Orthorhombic Mn2FeNi from first principles

Mn2FeNi was derived from MnFe (Pmmn) by replacing 50% of the Fe by Ni in an ordered pattern.

r2SCAN: meta-GGA DFT (our DFT code), gave the structure
HSE06: hybrid DFT (our DFT code), relaxed for itself
PBEsol: plane-wave DFT (our DFT code), relaxed for itself

Computing times, on virtual CPUs of a shared AMD EPYC server
Method | k-points | One run
r2SCAN (our DFT code) | 14×9×8 | 52 s on 1 CPU
r2SCAN (VASP) | 14×9×8 | not given
PBEsol (our DFT code) | 14×9×8 | 36 s on 1 CPU
LAK (VASP) | 14×9×8 | not given
HSE06 (our DFT code) | 11×7×7 | 50 s on 2 CPUs
One run is the wall time to compute the 4-atom cell from scratch, at fixed geometry with those k-points, plus any analysis of its bands, orbitals and charges, which differs between methods.

The properties listed below are for a state with no moment on Fe, Mn or Ni. The formation energy's elemental references include antiferromagnetic fcc Mn. HSE06 tends to make a metal's bands too wide and its moments too large, so a GGA is often nearer to measurement. The density of states is a broadened average over interpolated bands, and can be 20% or more from the value at the Fermi level itself. A review of the runs doubts the formation energy from r2SCAN (our DFT code) and LAK (VASP), as a missing or small moment may come from starting with too little spin, or none.

The crystal is orthorhombic (Pmm2). Its primitive cell in JSON:
{"lattice_angstrom": [[2.4521, 0.0, 0.0], [0.0, 3.892, 0.0], [0.0, 0.0, 4.2834]], "species": ["Mn", "Mn", "Ni", "Fe"], "fractional": [[0.0, 0.0, 0.0889], [0.5, 0.5, 0.9092], [0.0, 0.5, 0.4187], [0.5, 0.0, 0.5831]]}

Property | r2SCAN | HSE06 | PBEsol
Formation energy (eV/atom) | 0.440 | n/a | −0.013
Volume per atom (Å³) | 10.22 | 10.02 | 10.15
Bulk modulus (GPa) | n/a | 309 | 299
Density of states at E_F (states/eV per atom) | 1.06 | 0.53 | 1.16
Shear modulus (GPa) | n/a | 138 | 152

It has no band gap in r2SCAN, and the states at the Fermi level are mainly Mn d and Fe d. It has none in HSE06 either. LAK in the program VASP disagrees on the formation energy, giving 0.944 eV/atom. The force field MEAM disagrees on the shear modulus, giving 47 GPa. The hybrid HSE12s in our DFT code has no result, as it relaxes the crystal to another structure. The hybrid HSE12s in the program VASP has no result, as it failed a test of convergence.

At 0 K, r2SCAN finds no imaginary vibration at the zone centre. In r2SCAN it is unstable against its elements.